Relaxed structures: FeSb3

In FeSb3, one Fe atom in 8 was replaced by Ni, Cu or Ag. All runs used one cell of 32 atoms, in which the atoms and the lattice relaxed.

Ni substituting for Fe in FeSb3 (Im-3), 1 in 8, spin-polarized, relaxed in PBEsol:
{"group": "R-3", "cell": {"a": 12.772, "c": 15.676}, "sites": [["Fe", "3b", 0, 0, 0.5], ["Fe", "9d", 0, 0.5, 0.5], ["Fe", "9e", 0, 0.5, 0], ["Ni", "3a", 0, 0, 0], ["Sb", "18f", 0.0036, 0.167, 0.5866], ["Sb", "18f", 0.0045, 0.1709, 0.0863], ["Sb", "18f", 0.0562, 0.7835, 0.1937], ["Sb", "18f", 0.0571, 0.783, 0.6933]]}

Cu substituting for Fe in FeSb3 (Im-3), 1 in 8, spin-polarized, relaxed in PBEsol:
{"group": "R-3", "cell": {"a": 12.794, "c": 15.7}, "sites": [["Cu", "3a", 0, 0, 0], ["Fe", "3b", 0, 0, 0.5], ["Fe", "9d", 0, 0.5, 0.5], ["Fe", "9e", 0, 0.5, 0], ["Sb", "18f", 0.0036, 0.1673, 0.5864], ["Sb", "18f", 0.0058, 0.1766, 0.0869], ["Sb", "18f", 0.056, 0.7832, 0.1942], ["Sb", "18f", 0.0565, 0.7839, 0.6939]]}

Ag substituting for Fe in FeSb3 (Im-3), 1 in 8, spin-polarized, relaxed in PBEsol:
{"group": "R-3", "cell": {"a": 12.868, "c": 15.736}, "sites": [["Ag", "3b", 0, 0, 0.5], ["Fe", "3a", 0, 0, 0], ["Fe", "9d", 0, 0.5, 0.5], ["Fe", "9e", 0, 0.5, 0], ["Sb", "18f", 0.0032, 0.8361, 0.0864], ["Sb", "18f", 0.0075, 0.823, 0.5883], ["Sb", "18f", 0.0557, 0.2709, 0.1943], ["Sb", "18f", 0.0564, 0.2732, 0.6942]]}
